Relaxed structures: CoFe

Shear strain was applied to CoFe between [010] and [100]. The strain is the decrease of the right angle between them, in hundredths of a radian. Indices refer to the conventional cell of the ordered crystal (Cmme). On the cubic axes of the simpler crystal in which Fe and Co aren't told apart, [010] is of the type <110> and [100] is of the type <100>. Only the atoms relaxed in the strained cells.

CoFe (Cmme), +1.12% shear strain between [010] and [100], spin-polarized, relaxed in PBEsol (VASP):
{"group": "P2/c", "cell": {"a": 2.404, "b": 7.902, "c": 2.774, "beta": 124.59}, "sites": [["Co", "2f", 0.5, 0.3753, 0.25], ["Fe", "2f", 0.5, 0.1267, 0.75]]}

CoFe (Cmme), +2.25% shear strain between [010] and [100], spin-polarized, relaxed in PBEsol (VASP):
{"group": "P2/c", "cell": {"a": 2.392, "b": 7.902, "c": 2.774, "beta": 124.15}, "sites": [["Co", "2f", 0.5, 0.3753, 0.25], ["Fe", "2f", 0.5, 0.1267, 0.75]]}

CoFe (Cmme), +3.38% shear strain between [010] and [100], spin-polarized, relaxed in PBEsol (VASP):
{"group": "P2/c", "cell": {"a": 2.379, "b": 7.902, "c": 2.774, "beta": 123.71}, "sites": [["Co", "2f", 0.5, 0.3753, 0.25], ["Fe", "2f", 0.5, 0.1267, 0.75]]}
